Monoclinic Na2Zr2MnF14 from first principles

The starting structure is that of Zr2Ag2ZnF14 (C2/m), with Zn replaced by Mn, and Ag replaced by Na.

Method
VASP relaxed the atoms and the lattice in PBE+U, with PBE PAW potentials (F, Na_pv, Mn_pv, Zr_sv), a 520 eV cutoff, Gaussian smearing of 0.05 eV, U = 3.9 eV on Mn d and 4×4×3 k-points along the computed cell's own vectors. r2SCAN was run once at that geometry, with no U, from the same starting spins. The spins are collinear and spin–orbit coupling is left out, so no moment has an orbital part. An atom's moment is the part within a sphere round it, so the atoms' moments needn't add up to the cell's. In a test, such moments on V to Ni lay typically 0.2 to 0.4 μB from measured ordered moments.

Computing times, on virtual CPUs of a shared Intel Xeon server
Method | k-points | Work | Runs | Total CPU time
PBE+U (VASP) | 4×4×3 | 1 cell of 19 atoms, relaxed | 5 | 4 h
r2SCAN (VASP) | 4×4×3 | 1 cell of 19 atoms, fixed geometry | 1 | 6.3 h
A total includes any relaxation, mostly from another method's geometry, and further runs for band edges, spin states, other properties or references, whose cells and meshes can differ.

In a metal, r2SCAN tends to overstate moments. The PBE+U formation energy is against the pure elements, each relaxed by the same method but with no U on Mn. It includes the fitted corrections of Wang et al. (2021) that the Materials Project uses: −0.462 eV for each F and −1.668 eV for each Mn. In a test on known compounds, such values lay typically 0.05 eV per atom from measured enthalpies, and over 0.18 in one case of ten. It doesn't show whether the crystal is stable against other compounds.

Structure
The crystal is monoclinic, C2/m (No. 12), with a = 9.096 Å, b = 6.911 Å, c = 9.324 Å, β = 92.9°. These and the sites are of the conventional cell, and the computed one has 19 atoms.

Element | Site | Position | Spin moment in PBE+U (μB) | Spin moment in r2SCAN (μB)
F | 2a | 0, 0, 0 | 0.00 | 0.00
F | 8j | 0.0751, 0.3122, 0.1276 | −0.01 | 0.02
F | 4i | 0.3085, 0, 0.0942 | −0.01 | 0.02
F | 4i | 0.0840, 0, 0.7176 | 0.00 | 0.00
F | 8j | 0.1934, 0.1825, 0.3541 | −0.01 | −0.01
F | 2d | 0, 1/2, 1/2 | −0.38 | −0.37
Na | 4i | 0.2746, 0, 0.5701 | 0.00 | 0.00
Mn | 2b | 0, 1/2, 0 | 3.47 | 3.27
Zr | 4i | 0.1113, 0, 0.2066 | 0.00 | 0.00

Results
Property | Method and value
Net spin moment of the 19-atom cell | PBE+U gives 3.00 μB, r2SCAN gives 3.00 μB
Formation energy | PBE+U gives −3.404 eV/atom
Volume | PBE+U gives 15.41 Å³ per atom

In PBE+U the state given has antiparallel spins that don't cancel, and no gap or one of under 0.1 eV. Its spins started with sizes of 5 μB on Mn. The crystal was relaxed from a start with parallel spins. No other order was tried, so the true one is left open. The relaxation kept the symmetry of the atoms and their starting spins. Any distortions of under 0.02 Å were then averaged out.